Relaxed structures: MgNi4S8

In MgNi4S8, one Ni atom in 8 (site 2 of 2) was replaced by Cu, Zn or Sn. All runs used one cell of 26 atoms, in which the atoms and the lattice relaxed.

MgNi4S8 (R-3m), relaxed in PBE:
{"group": "R-3m", "cell": {"a": 6.745, "c": 17.982}, "sites": [["Mg", "3b", 0, 0, 0.5], ["Ni", "3a", 0, 0, 0], ["Ni", "9e", 0, 0.5, 0], ["S", "6c", 0, 0, 0.2676], ["S", "18h", 0.0086, 0.5043, 0.2663]]}

Cu substituting for Ni (site 2 of 2) in MgNi4S8 (R-3m), 1 in 8, relaxed in PBE:
{"group": "R-3m", "cell": {"a": 6.782, "c": 36.094}, "sites": [["Cu", "3a", 0, 0, 0], ["Mg", "6c", 0, 0, 0.2503], ["Ni", "3b", 0, 0, 0.5], ["Ni", "9d", 0, 0.5, 0.5], ["Ni", "9e", 0, 0.5, 0], ["S", "6c", 0, 0, 0.1343], ["S", "6c", 0, 0, 0.3653], ["S", "18h", 0.0096, 0.5048, 0.8664], ["S", "18h", 0.0161, 0.508, 0.3676]]}

Zn substituting for Ni (site 2 of 2) in MgNi4S8 (R-3m), 1 in 8, relaxed in PBE:
{"group": "R-3m", "cell": {"a": 6.81, "c": 36.169}, "sites": [["Mg", "6c", 0, 0, 0.2502], ["Ni", "3b", 0, 0, 0.5], ["Ni", "9d", 0, 0.5, 0.5], ["Ni", "9e", 0, 0.5, 0], ["S", "6c", 0, 0, 0.1344], ["S", "6c", 0, 0, 0.3649], ["S", "18h", 0.0101, 0.5051, 0.8662], ["S", "18h", 0.02, 0.51, 0.3683], ["Zn", "3a", 0, 0, 0]]}

Sn substituting for Ni (site 2 of 2) in MgNi4S8 (R-3m), 1 in 8, spin-polarized, relaxed in PBE:
{"group": "R-3m", "cell": {"a": 6.886, "c": 36.553}, "sites": [["Mg", "6c", 0, 0, 0.2454], ["Ni", "3b", 0, 0, 0.5], ["Ni", "9d", 0, 0.5, 0.5], ["Ni", "9e", 0, 0.5, 0], ["S", "6c", 0, 0, 0.1355], ["S", "6c", 0, 0, 0.3658], ["S", "18h", 0.0113, 0.5056, 0.866], ["S", "18h", 0.0314, 0.5157, 0.3691], ["Sn", "3a", 0, 0, 0]]}
